Relaxed structures: CdGeN2

Biaxial strain was applied to CdGeN2 in the (001) plane. Positive strain is tensile. Indices refer to the conventional cell of the ordered crystal (I-42d). The atoms and the rest of the lattice relaxed, so that the only stress is the imposed one.

CdGeN2 (I-42d), -0.8% biaxial strain in the (001) plane, relaxed in r2SCAN (VASP):
{"group": "I-42d", "cell": {"a": 4.893, "c": 8.74}, "sites": [["Cd", "4a", 0, 0, 0], ["Ge", "4b", 0, 0, 0.5], ["N", "8d", 0.1809, 0.75, 0.625]]}

CdGeN2 (I-42d), -0.8% biaxial strain in the (001) plane, relaxed in PBEsol (Quantum ESPRESSO):
{"group": "I-42d", "cell": {"a": 4.853, "c": 8.802}, "sites": [["Cd", "4a", 0, 0, 0], ["Ge", "4b", 0, 0, 0.5], ["N", "8d", 0.1843, 0.75, 0.625]]}

CdGeN2 (I-42d), +0.8% biaxial strain in the (001) plane, relaxed in r2SCAN (VASP):
{"group": "I-42d", "cell": {"a": 4.972, "c": 8.534}, "sites": [["Cd", "4a", 0, 0, 0], ["Ge", "4b", 0, 0, 0.5], ["N", "8d", 0.1804, 0.75, 0.625]]}

CdGeN2 (I-42d), +0.8% biaxial strain in the (001) plane, relaxed in PBEsol (Quantum ESPRESSO):
{"group": "I-42d", "cell": {"a": 4.931, "c": 8.602}, "sites": [["Cd", "4a", 0, 0, 0], ["Ge", "4b", 0, 0, 0.5], ["N", "8d", 0.1838, 0.75, 0.625]]}

CdGeN2 (I-42d), +1.6% biaxial strain in the (001) plane, relaxed in r2SCAN (VASP):
{"group": "I-42d", "cell": {"a": 5.012, "c": 8.43}, "sites": [["Cd", "4a", 0, 0, 0], ["Ge", "4b", 0, 0, 0.5], ["N", "8d", 0.1801, 0.75, 0.625]]}

CdGeN2 (I-42d), +1.6% biaxial strain in the (001) plane, relaxed in PBEsol (Quantum ESPRESSO):
{"group": "I-42d", "cell": {"a": 4.97, "c": 8.499}, "sites": [["Cd", "4a", 0, 0, 0], ["Ge", "4b", 0, 0, 0.5], ["N", "8d", 0.1835, 0.75, 0.625]]}

CdGeN2 (I-42d), +1.6% biaxial strain in the (001) plane, other dimensions held, relaxed in r2SCAN (VASP):
{"group": "I-42d", "cell": {"a": 5.012, "c": 8.638}, "sites": [["Cd", "4a", 0, 0, 0], ["Ge", "4b", 0, 0, 0.5], ["N", "8d", 0.1794, 0.75, 0.625]]}

CdGeN2 (I-42d), +1.6% biaxial strain in the (001) plane, other dimensions held, relaxed in PBEsol (Quantum ESPRESSO):
{"group": "I-42d", "cell": {"a": 4.97, "c": 8.702}, "sites": [["Cd", "4a", 0, 0, 0], ["Ge", "4b", 0, 0, 0.5], ["N", "8d", 0.1828, 0.75, 0.625]]}
